As3PSe6 (Pm)

This crystal was built from As2Te3 (R-3m) by replacing 25% of the As by P in an ordered pattern, then replacing Te by Se.

r2SCAN+D3(BJ): meta-GGA DFT (our DFT code), gave the structure
HSE06+D3(BJ): hybrid DFT (VASP), relaxed for itself
rVV10: plane-wave DFT (our DFT code), relaxed for itself
PET-OMat-S+D3(BJ): machine-learned potential, relaxed for itself

Computing times, on virtual CPUs of a shared AMD EPYC server
Method | k-points | One run
r2SCAN+D3(BJ) (our DFT code) | 6×4×3 | 80 s on 1 CPU
r2SCAN+D3(BJ) (VASP) | 6×4×3 | not given
rVV10 (our DFT code) | 6×4×3 | 76 s on 1 CPU
r2SCAN (VASP) | 6×4×3 | not given
HSE12s (VASP) | 3×2×2 | not given
HSE06+D3(BJ) (VASP) | 4×3×2 | not given
PET-OMat-S+D3(BJ) | n/a | under 1 s on 1 CPU
One run is the wall time to compute the 10-atom cell from scratch, at fixed geometry with those k-points, plus any analysis of its bands, orbitals and charges, which differs between methods. Semilocal runs correct the energies, forces and stresses of HSE06+D3(BJ) (VASP) for a coarse k-mesh, and a single run's time leaves them out.

The formation energy's elemental references include orthorhombic P. HSE06+D3(BJ) (VASP): In tests on layered crystals, this functional made a layer's own lattice about 1% too small, and put the layers about 3% too close. The HSE06+D3(BJ) k-mesh is coarse, which can put its gap about 0.05 eV off.

The crystal is monoclinic (Pm). Its primitive cell in POSCAR format:
As3PSe6
1.0
-1.8513 -3.2065 0
-5.7581 3.3245 -0.0769
1.8289 -1.0559 -9.5589
P As Se
1 3 6
Direct
0.5 0.0896 0.7714
0 0.6468 0.8402
0.5 0.8575 0.1585
0 0.4016 0.2253
0 0.9913 0.9911
0.5 0.5112 0.0042
0 0.7627 0.3336
0.5 0.2816 0.3611
0 0.2078 0.6492
0.5 0.7499 0.6653

As has 6 Se at 2.42 to 3.19 Å; P has 3 Se at 2.28 to 2.42 Å.

Property | r2SCAN+D3(BJ) | HSE06+D3(BJ) | rVV10 | PET-OMat-S+D3(BJ)
Band gap (eV) | 0.29 | 0.40 | 0.09 | n/a
Formation energy (eV/atom) | −0.070 | −0.064 | −0.073 | −0.090
Volume per atom (Å³) | 23.59 | 21.78 | 24.49 | 22.66
Bulk modulus (GPa) | n/a | n/a | 31 | 31
Harmonic-mean hole mass (m_e) | n/a | 0.19 | n/a | n/a
Shear modulus (GPa) | n/a | n/a | 19 | 17

BEEF-vdW in the program VASP disagrees on the volume per atom, giving 26.60 Å³.

At 0 K, r2SCAN+D3(BJ) finds no imaginary vibration at the zone centre.